Relaxed structures: As2Se3

In As2Se3, one As atom in 16 (site 2 of 2) was replaced by Si or Pb. All runs used one cell of 40 atoms, in which the atoms and the lattice relaxed.

As2Se3 (P21/c), relaxed in r2SCAN+D3(BJ) (our DFT code):
{"group": "P2_1/c", "cell": {"a": 4.34, "b": 9.997, "c": 12.789, "beta": 109.31}, "sites": [["As", "4e", 0.1067, 0.6758, 0.9886], ["As", "4e", 0.3742, 0.6967, 0.2645], ["Se", "4e", 0.1304, 0.1194, 0.0974], ["Se", "4e", 0.3148, 0.5922, 0.8464], ["Se", "4e", 0.4437, 0.2025, 0.8783]]}

As2Se3 (P21/c), relaxed in rVV10 (our DFT code):
{"group": "P2_1/c", "cell": {"a": 4.313, "b": 9.997, "c": 13.086, "beta": 108.74}, "sites": [["As", "4e", 0.0929, 0.6735, 0.987], ["As", "4e", 0.3587, 0.6934, 0.2629], ["Se", "4e", 0.1334, 0.114, 0.0978], ["Se", "4e", 0.3111, 0.5878, 0.8438], ["Se", "4e", 0.4421, 0.2033, 0.8794]]}

As2Se3 (P21/c), relaxed in r2SCAN+rVV10 (our DFT code):
{"group": "P2_1/c", "cell": {"a": 4.328, "b": 9.995, "c": 12.804, "beta": 109.23}, "sites": [["As", "4e", 0.1073, 0.6756, 0.9892], ["As", "4e", 0.374, 0.6971, 0.2646], ["Se", "4e", 0.1294, 0.1194, 0.0972], ["Se", "4e", 0.3161, 0.5914, 0.8467], ["Se", "4e", 0.4419, 0.2018, 0.8781]]}

As2Se3 (P21/c), relaxed in LDA (CP2K) (doubtful: it relaxed to a cell whose proportions differ from the given one's by over 8%):
{"group": "P2_1/c", "cell": {"a": 3.947, "b": 9.568, "c": 12.744, "beta": 107.49}, "sites": [["As", "4e", 0.0597, 0.6675, 0.9832], ["As", "4e", 0.324, 0.6889, 0.2583], ["Se", "4e", 0.1293, 0.1098, 0.1022], ["Se", "4e", 0.322, 0.5821, 0.8404], ["Se", "4e", 0.4373, 0.2044, 0.8844]]}

Si substituting for As (site 2 of 2) in As2Se3 (P21/c), 1 in 16, relaxed in r2SCAN+D3(BJ) (our DFT code):
40
Lattice="8.5073 -0.0455 0.1008 0.0556 -10.0876 -0.2147 -0.2484 -0.2689 -12.1856" pbc="T T T"
As 3.559 -7.195 -12.255
Se -0.062 -9.185 -11.179
Se 4.16 -9.217 -11.124
Se 5.849 -2.309 -10.816
Se 2.075 -6.264 -10.558
Se 6.296 -6.321 -10.585
Se 1.3 -2.504 -10.581
As 5.737 -8.371 -9.476
As 1.508 -8.339 -9.515
As 4.861 -3.396 -8.93
Si 0.23 -2.836 -8.572
Se 6.915 -4.181 -7.903
Se 0.211 -7.212 -7.776
Se 4.317 -1.298 -7.827
Se 4.424 -7.275 -7.736
Se 8.263 -0.82 -7.646
Se 1.777 -3.92 -7.265
As 2.641 -1.952 -6.188
As 1.591 -8.411 -6.146
As 5.878 -8.412 -6.101
As 6.808 -1.664 -5.91
Se 2.245 -6.361 -5.084
Se 6.49 -6.29 -5.073
Se 3.9 -3.18 -4.504
Se 8.138 -3.073 -4.47
Se 4.389 -9.26 -4.374
Se 0.023 -9.165 -4.433
As 3.785 -7.143 -3.397
As 8.017 -7.059 -3.37
As 2.425 -2.129 -2.833
As 6.701 -2.088 -2.784
Se 6.096 -4.216 -1.809
Se 2.394 -8.146 -1.663
Se 1.851 -4.203 -1.748
Se 6.655 -8.151 -1.647
Se 3.952 -1.275 -1.154
Se 8.271 -1.311 -1.091
As 8.062 -6.962 -0.053
As 0.2 -3.361 -0.123
As 4.609 -3.314 -0.107

Si substituting for As (site 2 of 2) in As2Se3 (P21/c), 1 in 16, relaxed in rVV10 (our DFT code) (doubtful: this method may have relaxed the cell to another structure than the given one):
40
Lattice="8.4804 -0.0185 0.0883 0.0224 -10.0271 -0.0708 -0.226 -0.0877 -12.484" pbc="T T T"
As 3.515 -6.903 -12.402
As 7.801 -6.949 -12.396
Se -0.144 -9.02 -11.257
Se 4.125 -8.989 -11.245
Se 5.897 -2.079 -11.072
Se 1.419 -2.316 -10.872
Se 1.964 -5.971 -10.686
Se 6.228 -5.959 -10.666
As 1.489 -8.152 -9.596
As 5.716 -8.095 -9.541
As 4.759 -3.154 -9.19
Si 0.403 -2.672 -8.821
Se 6.888 -3.928 -7.969
Se 4.262 -1.007 -8.031
Se -0.135 -0.611 -7.96
Se 0.119 -7.023 -7.808
Se 4.305 -6.997 -7.766
Se 1.878 -3.849 -7.442
As 2.653 -1.804 -6.282
As 1.563 -8.282 -6.174
As 6.836 -1.921 -6.242
As 5.777 -8.261 -6.148
Se 2.122 -6.184 -5.026
Se 6.345 -6.149 -5.023
Se 3.999 -3.092 -4.628
Se 8.217 -3.101 -4.577
Se -0.047 -9.191 -4.453
Se 4.253 -9.193 -4.378
As 3.722 -7.026 -3.322
As 7.947 -7.02 -3.308
As 2.427 -2.033 -2.896
As 6.712 -1.995 -2.89
Se 1.916 -4.222 -1.829
Se 6.187 -4.21 -1.834
Se 2.285 -8.087 -1.547
Se 6.543 -8.096 -1.525
Se 3.998 -1.183 -1.18
Se 8.317 -1.205 -1.151
As 0.198 -3.403 -0.176
As 4.593 -3.314 -0.113

Si substituting for As (site 2 of 2) in As2Se3 (P21/c), 1 in 16, relaxed in r2SCAN+rVV10 (our DFT code):
40
Lattice="8.4895 -0.0454 0.1001 0.0554 -10.0846 -0.2117 -0.2465 -0.2648 -12.2025" pbc="T T T"
As 3.555 -7.184 -12.269
Se -0.06 -9.181 -11.192
Se 4.155 -9.21 -11.137
Se 5.843 -2.303 -10.831
Se 2.07 -6.254 -10.567
Se 6.285 -6.307 -10.595
Se 1.305 -2.498 -10.596
As 5.731 -8.362 -9.484
As 1.509 -8.334 -9.523
As 4.839 -3.387 -8.947
Si 0.232 -2.832 -8.586
Se 6.893 -4.173 -7.907
Se 0.206 -7.206 -7.783
Se 4.302 -1.283 -7.843
Se 4.411 -7.267 -7.742
Se 8.244 -0.815 -7.657
Se 1.775 -3.919 -7.272
As 1.589 -8.409 -6.152
As 2.632 -1.946 -6.194
As 5.869 -8.412 -6.107
As 6.786 -1.678 -5.926
Se 2.238 -6.355 -5.087
Se 6.477 -6.286 -5.078
Se 3.898 -3.179 -4.513
Se 8.126 -3.076 -4.477
Se 4.378 -9.261 -4.375
Se 0.02 -9.168 -4.437
As 3.78 -7.14 -3.397
As 8.003 -7.057 -3.37
As 2.42 -2.126 -2.838
As 6.686 -2.086 -2.791
Se 1.853 -4.207 -1.755
Se 6.088 -4.219 -1.812
Se 2.385 -8.145 -1.662
Se 6.637 -8.151 -1.645
Se 3.947 -1.273 -1.155
Se 8.259 -1.309 -1.094
As 8.048 -6.957 -0.051
As 0.199 -3.364 -0.124
As 4.598 -3.316 -0.108

Si substituting for As (site 2 of 2) in As2Se3 (P21/c), 1 in 16, relaxed in LDA (CP2K) (doubtful: it relaxed to a cell whose proportions differ from the given one's by over 8%):
40
Lattice="7.7789 -0.0968 0.1115 0.1133 -9.6175 -0.161 -0.2398 -0.1888 -12.2388" pbc="T T T"
As 7.351 -6.826 -12.161
As 3.454 -6.734 -12.156
Se -0.076 -8.784 -11.067
Se 3.824 -8.817 -11.004
Se 5.424 -2.199 -10.977
Se 1.296 -2.369 -10.7
Se 1.865 -5.817 -10.461
Se 5.75 -5.85 -10.476
As 1.561 -7.958 -9.4
As 5.426 -7.964 -9.321
As 4.191 -3.224 -9.143
Si 0.267 -2.743 -8.7
Se 3.922 -1.046 -7.996
Se -0.12 -0.666 -7.871
Se 6.146 -3.992 -7.823
Se 3.993 -6.907 -7.572
Se 0.146 -6.826 -7.641
Se 1.725 -3.846 -7.309
As 2.301 -1.741 -6.233
As 5.993 -1.72 -6.165
As 1.666 -8.064 -6.067
As 5.575 -8.177 -5.98
Se 2.047 -5.966 -4.929
Se 5.938 -5.962 -4.925
Se 3.749 -2.967 -4.635
Se 7.524 -2.948 -4.579
Se 7.732 -8.958 -4.253
Se 3.933 -8.947 -4.272
As 3.661 -6.75 -3.249
As 7.521 -6.745 -3.225
As 2.081 -1.9 -2.914
As 6.028 -1.884 -2.915
Se 1.794 -4.101 -1.924
Se 5.692 -4.104 -1.902
Se 2.159 -7.774 -1.501
Se 6.041 -7.823 -1.472
Se 7.71 -1.217 -1.181
Se 3.672 -1.138 -1.193
As 4.059 -3.294 -0.223
As 7.806 -3.408 -0.138

Pb substituting for As (site 2 of 2) in As2Se3 (P21/c), 1 in 16, relaxed in r2SCAN+D3(BJ) (our DFT code):
40
Lattice="8.5924 -0.0913 0.0356 0.1087 -10.0173 -0.0111 -0.1511 -0.0134 -12.1759" pbc="T T T"
As 3.697 -6.872 -12.026
As 8.01 -6.907 -12.009
Se 0.005 -8.854 -10.94
Se 4.336 -8.891 -10.914
Se 1.92 -2.064 -10.945
Se 6.057 -2.129 -10.68
Se 2.209 -5.982 -10.311
Se 6.491 -5.997 -10.313
As 1.58 -8.068 -9.277
As 5.915 -8.092 -9.255
Pb 0.143 -3.275 -9.031
As 4.606 -3.069 -8.914
Se 4.073 -0.932 -7.976
Se 8.437 -0.857 -7.798
Se 4.542 -7.065 -7.519
Se 0.248 -6.985 -7.542
Se 2.094 -3.926 -7.17
Se 6.206 -3.779 -7.205
As 2.588 -1.825 -6.238
As 6.91 -1.666 -6.184
As 1.605 -8.271 -5.949
As 5.943 -8.292 -5.921
Se 2.302 -6.258 -4.843
Se 6.576 -6.255 -4.834
Se 4.122 -2.951 -4.637
Se 8.278 -2.987 -4.612
Se 4.433 -9.172 -4.216
Se 0.089 -9.09 -4.229
As 3.838 -7.082 -3.18
As 8.139 -7.07 -3.176
As 2.732 -1.993 -2.899
As 6.891 -2.073 -2.822
Se 2.128 -4.126 -1.993
Se 6.345 -4.198 -1.834
Se 2.457 -8.094 -1.438
Se 6.76 -8.098 -1.434
Se 4.29 -1.272 -1.182
Se 8.519 -1.304 -1.213
As 0.656 -3.26 -0.253
As 4.829 -3.36 -0.116

Pb substituting for As (site 2 of 2) in As2Se3 (P21/c), 1 in 16, relaxed in rVV10 (our DFT code):
40
Lattice="8.5281 -0.0647 0.0185 0.0771 -10.0019 -0.008 -0.1244 -0.0094 -12.5238" pbc="T T T"
As 3.709 -6.838 -12.361
As 7.975 -6.851 -12.345
Se -0.011 -8.899 -11.232
Se 4.274 -8.936 -11.221
Se 1.97 -2.029 -11.232
Se 6.066 -2.066 -11.005
Se 2.187 -5.921 -10.583
Se 6.396 -5.931 -10.602
As 1.596 -8.076 -9.515
As 5.898 -8.103 -9.514
Pb 0.123 -3.378 -9.345
As 4.524 -3.047 -9.19
Se 4.077 -0.846 -8.211
Se 8.425 -0.85 -8.069
Se 0.185 -6.964 -7.747
Se 4.462 -7.047 -7.733
Se 2.191 -3.98 -7.448
Se 6.142 -3.84 -7.426
As 2.512 -1.803 -6.459
As 6.863 -1.673 -6.397
As 1.604 -8.255 -6.101
As 5.912 -8.283 -6.076
Se 2.213 -6.159 -4.963
Se 6.483 -6.168 -4.969
Se 8.306 -3.011 -4.785
Se 4.094 -2.931 -4.77
Se 4.34 -9.171 -4.324
Se 0.06 -9.119 -4.324
As 3.81 -7.007 -3.258
As 8.092 -7.001 -3.259
As 6.834 -2.052 -2.961
As 2.671 -1.935 -3.001
Se 2.133 -4.132 -2.037
Se 6.329 -4.22 -1.909
Se 2.369 -8.054 -1.475
Se 6.649 -8.061 -1.471
Se 4.315 -1.156 -1.281
Se 8.465 -1.199 -1.28
As 0.623 -3.236 -0.242
As 4.752 -3.294 -0.15

Pb substituting for As (site 2 of 2) in As2Se3 (P21/c), 1 in 16, relaxed in r2SCAN+rVV10 (our DFT code):
40
Lattice="8.572 -0.0849 0.0347 0.101 -10.0117 -0.0101 -0.1495 -0.0122 -12.1924" pbc="T T T"
As 3.687 -6.862 -12.043
As 7.989 -6.893 -12.025
Se 0.002 -8.849 -10.954
Se 1.916 -2.055 -10.955
Se 4.321 -8.884 -10.929
Se 6.046 -2.118 -10.694
Se 2.2 -5.969 -10.324
Se 6.468 -5.982 -10.325
As 1.575 -8.06 -9.288
As 5.901 -8.083 -9.266
Pb 0.138 -3.282 -9.047
As 4.589 -3.06 -8.929
Se 4.063 -0.919 -7.987
Se 8.42 -0.851 -7.812
Se 0.237 -6.977 -7.552
Se 4.522 -7.053 -7.529
Se 2.094 -3.924 -7.184
Se 6.187 -3.775 -7.215
As 2.575 -1.819 -6.248
As 6.892 -1.661 -6.193
As 1.598 -8.266 -5.958
As 5.926 -8.285 -5.93
Se 2.289 -6.249 -4.85
Se 6.554 -6.244 -4.841
Se 8.264 -2.985 -4.62
Se 4.111 -2.949 -4.642
Se 4.417 -9.169 -4.221
Se 0.083 -9.091 -4.234
As 3.827 -7.074 -3.183
As 8.118 -7.061 -3.18
As 2.72 -1.989 -2.903
As 6.87 -2.069 -2.829
Se 2.125 -4.125 -1.991
Se 6.331 -4.197 -1.837
Se 2.442 -8.088 -1.44
Se 6.735 -8.09 -1.435
Se 4.281 -1.262 -1.185
Se 8.495 -1.295 -1.214
As 0.65 -3.258 -0.248
As 4.813 -3.353 -0.116

Pb substituting for As (site 2 of 2) in As2Se3 (P21/c), 1 in 16, relaxed in LDA (CP2K) (doubtful: it relaxed to a cell whose proportions differ from the given one's by over 8%):
40
Lattice="7.7565 -0.0732 0.0005 0.0814 -9.6071 -0.0281 -0.0864 -0.033 -12.2925" pbc="T T T"
As 3.548 -6.551 -12.101
As 7.433 -6.591 -12.081
Se 1.933 -2.09 -11.146
Se 7.733 -8.694 -10.933
Se 3.846 -8.645 -10.942
Se 5.597 -2.078 -10.942
Se 1.978 -5.668 -10.355
Se 5.804 -5.7 -10.376
As 5.508 -7.859 -9.277
As 1.609 -7.822 -9.257
Pb 0.085 -3.285 -9.245
As 3.991 -3.016 -9.077
Se 3.827 -0.783 -8.157
Se 0.07 -0.717 -8.037
Se 4.021 -6.779 -7.541
Se 0.13 -6.692 -7.529
Se 2.063 -3.809 -7.336
Se 5.634 -3.751 -7.334
As 2.148 -1.593 -6.427
As 6.154 -1.554 -6.401
As 1.598 -7.974 -5.937
As 5.532 -8.003 -5.932
Se 7.686 -2.824 -4.866
Se 1.983 -5.879 -4.803
Se 5.839 -5.898 -4.794
Se 3.804 -2.788 -4.751
Se 3.902 -8.866 -4.205
Se 7.755 -8.876 -4.197
As 3.607 -6.704 -3.132
As 7.49 -6.691 -3.135
As 6.058 -1.935 -3.012
As 2.274 -1.833 -3.046
Se 1.963 -4.04 -2.071
Se 5.849 -4.126 -2.009
Se 5.997 -7.755 -1.381
Se 2.102 -7.735 -1.382
Se 3.997 -1.118 -1.364
Se 7.748 -1.146 -1.329
As 0.355 -3.233 -0.35
As 4.135 -3.238 -0.211
